Computed properties of KGaBr6 (P1)

This crystal was modelled from RbGaBr6 (P1) by replacing Rb by K.

Method
We optimised the atoms and lattice with plane-wave r2SCAN in VASP. We then ran G0W0@r2SCAN (VASP) on the result. For comparison we relaxed it with PBEsol (VASP).

Computing times, on virtual CPUs of a shared Intel Xeon server
Method | k-points | One run
r2SCAN (VASP) | 6×4×4 | not given
PBEsol (VASP) | 6×4×4 | not given
SCAN (VASP) | 6×4×4 | not given
HSEsol (VASP) | 3×2×2 | not given
HSE06@PBE (GPAW) | 3×2×2 | 84 s on 2 CPUs
G0W0@r2SCAN (VASP) | 3×2×2 | not given
evGW0@r2SCAN (VASP) | 3×2×2 | not given
One run is the wall time to compute the 8-atom cell from scratch, at fixed geometry with those k-points, plus any analysis of its bands, orbitals and charges, which differs between methods. Semilocal runs correct the energies, forces and stresses of HSEsol (VASP) for a coarse k-mesh, and a single run's time leaves them out.

The G0W0@r2SCAN gap is rough, as its basis and k-mesh aren't fully converged. The formation energy's elemental references include the Br2 molecule.

Structure
The crystal is triclinic (P1). Its primitive cell in POSCAR format:
KGaBr6
1.0
5.965 1.8393 1.1817
2.7472 7.6237 0.5138
4.2172 1.2567 8.2822
Ga Br K
1 6 1
Direct
0.0805 0.1439 0.459
0.4628 0.1249 0.4573
0.2295 0.5339 0.1181
0.3433 0.9355 0.211
0.6689 0.5708 0.8544
0.7773 0.0441 0.741
0.7345 0.4866 0.422
0.0083 0.0674 0.9774

Stability
At 0 K, PBEsol finds no imaginary vibration at the zone centre.

Properties
Property | Method and value
Band gap (eV) | r2SCAN gives 2.46, G0W0@r2SCAN gives 5.01, PBEsol gives 2.23
Formation energy (eV/atom) | r2SCAN gives −1.148, PBEsol gives −1.038
Volume per atom (Å³) | r2SCAN gives 37.63, PBEsol gives 36.50
Bulk modulus (GPa) | r2SCAN gives 7, PBEsol gives 5

In r2SCAN the gap is nearly direct; the valence edge is mainly Br p; the conduction edge is mainly Br p. The self-consistent evGW0@r2SCAN in the program VASP gives a band gap of 5.42 eV. The hybrid HSE06 in the program VASP has no result, as its relaxation didn't settle in 14 steps. The machine-learned potential SevenNet-l3i5 has no result, as it relaxes the parent to another structure.